Computed properties of Na5CuN2 (I4/mmm)

This crystal was derived from Cu3N (Pm-3m) by replacing 83.3% of the Cu by Na in an ordered pattern.

r2SCAN: meta-GGA DFT (VASP), gave the structure
PBEsol: plane-wave DFT (VASP), relaxed for itself
MACE-MPA-0: machine-learned potential, relaxed for itself

Computing times, on virtual CPUs of a shared Intel Xeon server
Method | k-points | One run
r2SCAN (VASP) | 9×9×9 | 4.4 min on 8 CPUs
PBEsol (VASP) | 9×9×9 | 4.6 min on 1 CPU
HSE06 (VASP) | 8×8×8 | 53 min on 16 CPUs
MACE-MPA-0 | n/a | under 1 s on 1 CPU
One run is the wall time to compute the 8-atom cell from scratch, at fixed geometry with those k-points, plus any analysis of its bands, orbitals and charges, which differs between methods. HSE06 (VASP) takes its exact exchange from every second k-point along each axis.

The density of states is a broadened average over interpolated bands, and can be 20% or more from the value at the Fermi level itself.

Tetragonal, I4/mmm (No. 139), with a = 6.710 Å, c = 8.165 Å
N 4e (0, 0, 0.226)
Na 8f (1/4, 1/4, 1/4), 2b (0, 0, 1/2)
Cu 2a (0, 0, 0)

Formation energy (eV/atom): r2SCAN gives 0.074, PBEsol gives 0.126, MACE-MPA-0 gives 0.065
Volume per atom (Å³): r2SCAN gives 22.97, PBEsol gives 22.95, MACE-MPA-0 gives 23.55
Bulk modulus (GPa): MACE-MPA-0 gives 29
Density of states within 0.4 eV of E_F (states/eV per atom): r2SCAN gives 0.45, PBEsol gives 0.48

It has no band gap in r2SCAN, and the states at the Fermi level are mainly Cu d and N p.

At 0 K, MACE-MPA-0 finds no imaginary vibration in a supercell of 64 atoms. In r2SCAN it is unstable against its elements.